Relaxed structures: Nb3WSi2C6

One point defect at a time was put into Nb3WSi2C6: C vacancy (site 1 of 6); C vacancy (site 5 of 6); Si vacancy (site 1 of 2). The perfect cell has 36 atoms. Its lattice was held, and the atoms relaxed.

A neutral C vacancy (site 1 of 6) in Nb3WSi2C6 (P3m1), 36-atom cell, relaxed in r2SCAN:
{"group": "P31m", "cell": {"a": 5.602, "c": 16.83}, "sites": [["C", "1a", 0, 0, 0.392], ["C", "2b", "1/3", "2/3", 0.3924], ["C", "2b", "1/3", "2/3", 0.8618], ["C", "3c", 0, 0.3298, 0.2139], ["C", "3c", 0, 0.3324, 0.5414], ["C", "3c", 0, 0.6865, 0.0322], ["C", "3c", 0, 0.6992, 0.7188], ["Nb", "1a", 0, 0, 0.9588], ["Nb", "2b", "1/3", "2/3", 0.9906], ["Nb", "3c", 0, 0.334, 0.3366], ["Nb", "3c", 0, 0.6635, 0.1581], ["Si", "1a", 0, 0, 0.5054], ["Si", "2b", "1/3", "2/3", 0.5073], ["Si", "3c", 0, 0.6634, 0.8372], ["W", "3c", 0, 0.3616, 0.6677]]}

A neutral C vacancy (site 1 of 6) in Nb3WSi2C6 (P3m1), 36-atom cell, relaxed in PBEsol:
{"group": "P31m", "cell": {"a": 5.563, "c": 16.81}, "sites": [["C", "1a", 0, 0, 0.3915], ["C", "2b", "1/3", "2/3", 0.3922], ["C", "2b", "1/3", "2/3", 0.8628], ["C", "3c", 0, 0.3277, 0.2139], ["C", "3c", 0, 0.3321, 0.5415], ["C", "3c", 0, 0.6915, 0.0323], ["C", "3c", 0, 0.6986, 0.7195], ["Nb", "1a", 0, 0, 0.9601], ["Nb", "2b", "1/3", "2/3", 0.9915], ["Nb", "3c", 0, 0.3341, 0.336], ["Nb", "3c", 0, 0.6616, 0.1573], ["Si", "1a", 0, 0, 0.5055], ["Si", "2b", "1/3", "2/3", 0.5074], ["Si", "3c", 0, 0.6631, 0.8365], ["W", "3c", 0, 0.3595, 0.6673]]}

A neutral C vacancy (site 5 of 6) in Nb3WSi2C6 (P3m1), 36-atom cell, relaxed in r2SCAN:
{"group": "P31m", "cell": {"a": 5.602, "c": 16.83}, "sites": [["C", "1a", 0, 0, 0.2189], ["C", "2b", "1/3", "2/3", 0.2227], ["C", "2b", "1/3", "2/3", 0.5353], ["C", "3c", 0, 0.331, 0.7043], ["C", "3c", 0, 0.3351, 0.0392], ["C", "3c", 0, 0.6657, 0.8555], ["C", "3c", 0, 0.6753, 0.3992], ["Nb", "1a", 0, 0, 0.3417], ["Nb", "2b", "1/3", "2/3", 0.3462], ["Nb", "3c", 0, 0.335, 0.1672], ["Nb", "3c", 0, 0.668, 0.9905], ["Si", "3c", 0, 0.3312, 0.8231], ["Si", "3c", 0, 0.6695, 0.5149], ["W", "1a", 0, 0, 0.6351], ["W", "2b", "1/3", "2/3", 0.6578]]}

A neutral C vacancy (site 5 of 6) in Nb3WSi2C6 (P3m1), 36-atom cell, relaxed in PBEsol:
{"group": "P31m", "cell": {"a": 5.563, "c": 16.81}, "sites": [["C", "1a", 0, 0, 0.2181], ["C", "2b", "1/3", "2/3", 0.2226], ["C", "2b", "1/3", "2/3", 0.535], ["C", "3c", 0, 0.3281, 0.7049], ["C", "3c", 0, 0.3352, 0.0396], ["C", "3c", 0, 0.6655, 0.8562], ["C", "3c", 0, 0.6761, 0.3991], ["Nb", "1a", 0, 0, 0.3404], ["Nb", "2b", "1/3", "2/3", 0.3456], ["Nb", "3c", 0, 0.3355, 0.1665], ["Nb", "3c", 0, 0.6682, 0.9898], ["Si", "3c", 0, 0.3314, 0.8241], ["Si", "3c", 0, 0.6729, 0.5147], ["W", "1a", 0, 0, 0.6371], ["W", "2b", "1/3", "2/3", 0.6574]]}

A neutral Si vacancy (site 1 of 2) in Nb3WSi2C6 (P3m1), 36-atom cell, relaxed in r2SCAN:
{"group": "P31m", "cell": {"a": 5.602, "c": 16.83}, "sites": [["C", "1a", 0, 0, 0.0336], ["C", "1a", 0, 0, 0.6974], ["C", "2b", "1/3", "2/3", 0.0418], ["C", "2b", "1/3", "2/3", 0.7154], ["C", "3c", 0, 0.3316, 0.3903], ["C", "3c", 0, 0.416, 0.8714], ["C", "3c", 0, 0.6664, 0.536], ["C", "3c", 0, 0.673, 0.2156], ["Nb", "1a", 0, 0, 0.1592], ["Nb", "2b", "1/3", "2/3", 0.1658], ["Nb", "3c", 0, 0.3389, 0.9872], ["Nb", "3c", 0, 0.6644, 0.3375], ["Si", "2b", "1/3", "2/3", 0.8305], ["Si", "3c", 0, 0.3333, 0.5035], ["W", "3c", 0, 0.6626, 0.6622]]}

A neutral Si vacancy (site 1 of 2) in Nb3WSi2C6 (P3m1), 36-atom cell, relaxed in PBEsol:
{"group": "P31m", "cell": {"a": 5.563, "c": 16.81}, "sites": [["C", "1a", 0, 0, 0.0356], ["C", "1a", 0, 0, 0.6974], ["C", "2b", "1/3", "2/3", 0.0422], ["C", "2b", "1/3", "2/3", 0.7154], ["C", "3c", 0, 0.3317, 0.3903], ["C", "3c", 0, 0.4102, 0.8715], ["C", "3c", 0, 0.6667, 0.5361], ["C", "3c", 0, 0.6723, 0.2156], ["Nb", "1a", 0, 0, 0.1598], ["Nb", "2b", "1/3", "2/3", 0.1654], ["Nb", "3c", 0, 0.3377, 0.9878], ["Nb", "3c", 0, 0.6647, 0.337], ["Si", "2b", "1/3", "2/3", 0.83], ["Si", "3c", 0, 0.3334, 0.5034], ["W", "3c", 0, 0.6613, 0.6614]]}
